Relaxed structures: Ba2BiNbO6

In Ba2BiNbO6, every Ba atom was replaced by Sr or Pb. Each began in the structure of Ba2BiNbO6, and the atoms and the lattice relaxed within its symmetry.

Sr2BiNbO6 (C2/m), unstable to distortion according to a learned potential, relaxed in PBEsol (VASP):
{"group": "C2/m", "cell": {"a": 10.089, "b": 5.893, "c": 5.952, "beta": 124.33}, "sites": [["Bi", "2a", 0, 0, 0], ["Nb", "2d", 0, 0.5, 0.5], ["O", "4i", 0.2251, 0.5, 0.8308], ["O", "8j", 0.0614, 0.2644, 0.3352], ["Sr", "4i", 0.2464, 0, 0.7268]]}

Pb2BiNbO6 (C2/m), unstable to distortion according to a learned potential, relaxed in PBEsol (VASP):
{"group": "C2/m", "cell": {"a": 10.058, "b": 5.863, "c": 6.091, "beta": 124.38}, "sites": [["Bi", "2a", 0, 0, 0], ["Nb", "2d", 0, 0.5, 0.5], ["O", "4i", 0.2225, 0.5, 0.8187], ["O", "8j", 0.0642, 0.2602, 0.3407], ["Pb", "4i", 0.2452, 0, 0.7142]]}

Pb2BiNbO6 (P-1), held on the lattice of Ba2BiNbO6, relaxed in PBEsol (VASP):
{"group": "P-1", "cell": {"a": 5.992, "b": 5.996, "c": 6.043, "alpha": 119.29, "beta": 90.39, "gamma": 119.91}, "sites": [["Bi", "1a", 0, 0, 0], ["Nb", "1f", 0.5, 0, 0.5], ["O", "2i", 0.2022, 0.9874, 0.6618], ["O", "2i", 0.2779, 0.9037, 0.1804], ["O", "2i", 0.3256, 0.5405, 0.3377], ["Pb", "2i", 0.2484, 0.4662, 0.7141]]}
